Relaxed structures: Ga2Al3As5

In Ga2Al3As5, one Ga atom in 6 (site 1 of 2) was replaced by Si, Ge or Sn. All runs used one cell of 30 atoms, in which the atoms and the lattice relaxed.

Ga2Al3As5 (Cm), relaxed in PBEsol:
{"group": "Cm", "cell": {"a": 6.943, "b": 4.01, "c": 16.51, "beta": 98.06}, "sites": [["Al", "2a", 0.1003, 0.5, 0.8], ["Al", "2a", 0.1997, 0, 0.5997], ["Al", "2a", 0.4, 0, 0.1997], ["As", "2a", 0.0501, 0, 0.1502], ["As", "2a", 0.1498, 0.5, 0.9501], ["As", "2a", 0.2503, 0, 0.75], ["As", "2a", 0.3497, 0.5, 0.55], ["As", "2a", 0.45, 0, 0.3499], ["Ga", "2a", 0.3001, 0.5, 0.4001], ["Ga", "2a", 0.4999, 0.5, 0.0003]]}

Si substituting for Ga (site 1 of 2) in Ga2Al3As5 (Cm), 1 in 6, relaxed in r2SCAN:
30
Lattice="6.0673 -3.503 -0.0101 6.0465 3.4668 -0.0051 -2.0429 1.1795 16.2593" pbc="T T T"
Si 0.008 -0.005 0.036
As 2.005 -1.157 0.769
As 6.048 -1.217 0.773
As 4.057 2.34 0.778
Al 2.006 -1.158 3.244
Al 6.051 -1.196 3.246
Al 4.04 2.327 3.251
As 4.025 -2.324 4.049
As 6.045 1.139 4.036
As 2.015 1.166 4.041
Al 4.033 -2.328 6.523
Al 6.045 1.146 6.511
Al 2.009 1.162 6.516
As -0.01 0.006 7.311
As 4.026 -0.001 7.312
As 8.061 -0.019 7.307
Ga -0.002 0.001 9.779
Ga 4.031 -0.003 9.775
Ga 8.064 -0.023 9.77
As 2.023 -1.168 10.567
As 6.039 -1.18 10.56
As 4.02 2.33 10.566
Al 2 -1.155 13.016
Al 6.044 -1.169 13.006
Al 4.014 2.32 13.011
As 1.993 1.171 13.786
As 6.029 1.156 13.781
As 4.021 -2.322 13.88
Ga 6.041 1.143 16.213
Ga 2.01 1.167 16.218

Si substituting for Ga (site 1 of 2) in Ga2Al3As5 (Cm), 1 in 6, relaxed in PBEsol:
30
Lattice="6.0585 -3.4979 -0.0046 6.0392 3.4644 -0.0023 -2.029 1.1714 16.2471" pbc="T T T"
Si 0.006 -0.004 0.043
As 2.007 -1.158 0.768
As 6.039 -1.212 0.776
As 4.05 2.338 0.779
Al 2.007 -1.159 3.241
Al 6.046 -1.198 3.248
Al 4.041 2.326 3.25
As 6.041 1.135 4.036
As 2.018 1.163 4.038
As 4.021 -2.322 4.053
Al 4.031 -2.327 6.525
Al 6.042 1.144 6.508
Al 2.011 1.158 6.51
As -0.005 0.003 7.31
As 4.025 -0.002 7.314
As 8.053 -0.02 7.312
Ga 0.007 -0.004 9.773
Ga 4.035 -0.006 9.773
Ga 8.062 -0.027 9.77
As 2.03 -1.172 10.56
As 6.038 -1.183 10.556
As 4.024 2.324 10.559
Al 2.006 -1.158 13.008
Al 6.039 -1.174 13.002
Al 4.017 2.319 13.004
As 1.997 1.167 13.776
As 6.027 1.151 13.773
As 4.02 -2.321 13.884
Ga 6.045 1.136 16.201
Ga 2.019 1.159 16.203

Ge substituting for Ga (site 1 of 2) in Ga2Al3As5 (Cm), 1 in 6, relaxed in r2SCAN (doubtful):
30
Lattice="6.0521 -3.4942 0.0108 6.0497 3.4899 0.0054 -1.9953 1.152 16.3586" pbc="T T T"
Ge 0.007 -0.004 0.018
As 2.069 -1.195 0.843
As 6.049 -1.116 0.829
As 3.988 2.303 0.823
Al 2.034 -1.174 3.305
Al 6.061 -1.171 3.298
Al 4.042 2.32 3.293
As 4.051 -2.339 4.106
As 2.025 1.157 4.095
As 6.06 1.158 4.1
Al 4.047 -2.337 6.575
Al 2.025 1.157 6.568
Al 6.06 1.158 6.573
As 0.008 -0.005 7.366
As 4.042 -0.006 7.365
As 8.076 -0.007 7.371
Ga 0.018 -0.01 9.828
Ga 4.053 -0.012 9.83
Ga 8.086 -0.014 9.835
As 2.036 -1.175 10.628
As 6.067 -1.177 10.638
As 4.05 2.318 10.632
Al 2.018 -1.165 13.078
Al 6.068 -1.165 13.086
Al 4.04 2.312 13.081
As 4.039 -2.332 13.877
As 2.022 1.159 13.888
As 6.058 1.159 13.893
Ga 2.037 1.149 16.334
Ga 6.073 1.152 16.34

Ge substituting for Ga (site 1 of 2) in Ga2Al3As5 (Cm), 1 in 6, relaxed in PBEsol:
30
Lattice="6.0502 -3.4931 0.0082 6.0474 3.4882 0.0041 -1.9998 1.1546 16.3178" pbc="T T T"
Ge 0.006 -0.003 0.02
As 2.061 -1.19 0.827
As 6.047 -1.122 0.821
As 3.993 2.305 0.817
Al 2.027 -1.17 3.294
Al 6.056 -1.171 3.291
Al 4.039 2.322 3.287
As 4.043 -2.334 4.091
As 2.022 1.159 4.082
As 6.055 1.158 4.086
Al 4.042 -2.334 6.559
Al 2.02 1.158 6.553
Al 6.055 1.16 6.557
As 4.038 -0.004 7.348
As 0.006 -0.003 7.353
As 8.07 -0.006 7.353
Ga 0.015 -0.009 9.812
Ga 4.049 -0.009 9.81
Ga 8.08 -0.014 9.814
As 2.035 -1.175 10.596
As 6.06 -1.175 10.604
As 4.045 2.321 10.6
Al 2.015 -1.163 13.043
Al 6.065 -1.165 13.05
Al 4.038 2.312 13.046
As 2.021 1.159 13.85
As 4.037 -2.331 13.852
As 6.054 1.159 13.854
Ga 2.034 1.152 16.287
Ga 6.066 1.151 16.291

Sn substituting for Ga (site 1 of 2) in Ga2Al3As5 (Cm), 1 in 6, relaxed in r2SCAN:
30
Lattice="6.0895 -3.5158 0.0096 6.0854 3.5087 0.0048 -2.0104 1.1607 16.4033" pbc="T T T"
Sn 0.01 -0.006 0.038
As 2.191 -1.265 0.881
As 6.087 -1.003 0.878
As 3.908 2.255 0.873
Al 2.061 -1.19 3.345
Al 6.096 -1.155 3.345
Al 4.045 2.323 3.34
As 4.084 -2.358 4.131
As 2.021 1.157 4.126
As 6.094 1.18 4.131
Al 4.075 -2.353 6.603
Al 2.03 1.161 6.602
Al 6.095 1.17 6.607
As 0.004 -0.003 7.396
As 4.065 -0.008 7.378
As 8.125 -0.008 7.383
Ga 4.075 -0.015 9.848
Ga 0.011 -0.006 9.859
Ga 8.135 -0.013 9.853
As 2.04 -1.178 10.631
As 6.106 -1.177 10.639
As 4.069 2.325 10.634
Al 2.016 -1.164 13.078
Al 6.119 -1.165 13.085
Al 4.064 2.308 13.08
As 4.065 -2.347 13.795
As 2.034 1.165 13.915
As 6.093 1.165 13.92
Ga 2.052 1.158 16.368
Ga 6.108 1.152 16.373

Sn substituting for Ga (site 1 of 2) in Ga2Al3As5 (Cm), 1 in 6, relaxed in PBEsol:
30
Lattice="6.0832 -3.5122 0.0108 6.0782 3.5035 0.0054 -2.0059 1.1581 16.3805" pbc="T T T"
Sn 0.011 -0.006 0.043
As 2.188 -1.263 0.877
As 6.079 -1.004 0.877
As 3.904 2.253 0.871
Al 2.058 -1.188 3.34
Al 6.091 -1.157 3.342
Al 4.042 2.319 3.336
As 4.079 -2.355 4.125
As 2.019 1.155 4.12
As 6.087 1.178 4.125
Al 4.072 -2.351 6.595
Al 2.027 1.158 6.593
Al 6.089 1.169 6.599
As 0.005 -0.003 7.391
As 4.061 -0.008 7.37
As 8.116 -0.009 7.375
Ga 0.013 -0.008 9.849
Ga 4.073 -0.017 9.835
Ga 8.129 -0.016 9.84
As 2.042 -1.179 10.615
As 6.101 -1.177 10.624
As 4.065 2.321 10.619
Al 2.016 -1.164 13.061
Al 6.114 -1.165 13.069
Al 4.061 2.304 13.064
As 4.063 -2.346 13.783
As 2.033 1.163 13.895
As 6.088 1.162 13.9
Ga 6.103 1.147 16.346
Ga 2.053 1.157 16.34
